Relaxed structures: HfSnS4

Films of HfSnS4 with (110) faces were cut to different thicknesses. Each has the bulk's composition, and bare surfaces. Indices refer to the conventional cell of the ordered crystal (I41/a). The in-plane lattice was held at the bulk's, and all atoms relaxed.

The (110) surface of HfSnS4 (I41/a), 4.4 Å film, relaxed in PBE (VASP):
12
Lattice="7.9414 0.003 0 -3.11 7.3071 0 0 0 16.0142" pbc="T T F"
S 1.041 3.758 6.414
S 6.749 1.133 6.624
S -0.99 6.137 6.595
S 4.154 2.479 7.402
Hf -1.247 3.552 7.541
Sn 3.703 0.145 8.049
Sn -2.842 7.164 7.965
Hf 2.108 3.756 8.473
S 4.648 4.833 8.612
S 1.85 1.171 9.419
S 2.053 6.179 9.391
S -0.18 3.551 9.601

The (110) surface of HfSnS4 (I41/a), 6.6 Å film, relaxed in PBE (VASP):
18
Lattice="7.9414 0.003 0 -3.11 7.3071 0 0 0 18.2075" pbc="T T F"
S -1.145 5.886 6.067
S 7.062 1.03 6.853
S 1.285 3.475 6.856
Sn 3.223 0.311 7.212
S 4.256 2.634 7.32
Hf -1.096 3.568 7.347
S 1.701 6.267 8.603
S 4.78 5.037 8.812
Sn 7.487 0.303 9.104
Hf 2.388 3.673 9.104
S 2.072 0.938 9.395
S -0.267 3.288 9.605
S 4.076 2.362 10.888
Hf 1.12 6.92 10.86
Sn 5.809 4.223 10.996
S 6.652 0.41 11.354
S 2.138 4.766 11.351
S -1.033 6.056 12.141

The (110) surface of HfSnS4 (I41/a), 8.8 Å film, relaxed in PBE (VASP):
24
Lattice="7.9414 0.003 0 -3.11 7.3071 0 0 0 20.4007" pbc="T T F"
S 0.519 3.949 6.445
S -1.499 6.439 6.593
S 3.663 2.933 6.823
S 6.244 1.257 6.872
Hf 6.199 3.757 7.449
Sn 3.445 0.577 7.561
Sn 7.883 0.138 8.263
S 4.172 5.042 8.37
Hf 1.755 3.976 8.497
S 1.33 6.414 9.221
S 1.809 1.499 9.29
S -0.667 3.535 9.533
S 7.054 0.122 10.868
S 4.577 2.157 11.11
S 1.947 4.55 11.18
Hf 1.522 6.987 11.904
S -0.895 5.922 12.031
Sn -1.496 3.518 12.138
Sn 2.941 3.079 12.84
Hf -2.922 7.206 12.952
S 0.143 2.4 13.528
S 2.723 0.724 13.577
S 4.775 4.525 13.808
S 2.757 7.014 13.955
